Ti5VNiPd (Pmm2)

Ti5VNiPd was modelled from Ti5VPd2 (P-4m2) by replacing 50% of the Pd by Ni in an ordered pattern.

Our DFT code relaxed the cell in r2SCAN, with our DFT code's soft PAW datasets, plane waves to 500 eV, Gaussian smearing of 0.1 eV. A copy was also relaxed with the hybrid HSE06 (our DFT code), PBEsol (our DFT code) and the machine-learned potential MACE-MPA-0.

Computing times, on virtual CPUs of a shared AMD EPYC server
Method | k-points | One run
r2SCAN (our DFT code) | 7×7×7 | 81 s on 1 CPU
PBEsol (our DFT code) | 7×7×7 | 45 s on 1 CPU
mBEEF (VASP) | 7×7×7 | not given
r2SCAN+rVV10 (our DFT code) | 7×7×7 | 47 s on 1 CPU
HSE06 (our DFT code) | 6×6×6 | 92 s on 4 CPUs
MACE-MPA-0 | n/a | under 1 s on 1 CPU
One run is the wall time to compute the 8-atom cell from scratch, at fixed geometry with those k-points, plus any analysis of its bands, orbitals and charges, which differs between methods.

The properties listed below are for a state with no moment on Ni. HSE06 tends to make a metal's bands too wide and its moments too large, so a GGA is often nearer to measurement. The density of states is a broadened average over interpolated bands, and can be 20% or more from the value at the Fermi level itself.

The crystal is orthorhombic, Pmm2 (No. 25), with a = 4.945 Å, b = 4.961 Å, c = 4.890 Å. Its sites are Ti 1a (0, 0, 0.993), 2h (1/2, 0.242, 0.254), 2f (0.253, 1/2, 0.748); V 1a (0, 0, 0.504); Ni 1c (1/2, 0, 0.748); Pd 1b (0, 1/2, 0.251).

Property | r2SCAN | HSE06 | PBEsol | MACE-MPA-0
Formation energy (eV/atom) | −0.245 | −0.230 | −0.274 | −0.233
Volume per atom (Å³) | 14.99 | 14.92 | 14.62 | 15.17
Bulk modulus (GPa) | n/a | 157 | 157 | 135
Density of states within 0.4 eV of E_F (states/eV per atom) | 1.09 | 0.71 | 1.16 | n/a
Shear modulus (GPa) | n/a | 45 | 55 | 52
Debye temperature from elasticity (K) | n/a | 363 | 399 | 390

It has no band gap in r2SCAN. It has none in HSE06 either.

At 0 K, r2SCAN finds no imaginary vibration at the zone centre. Its r2SCAN energy of mixing from Ti5VPd2 and Ti5VNi2 in the P-4m2 structure is +6 meV/atom.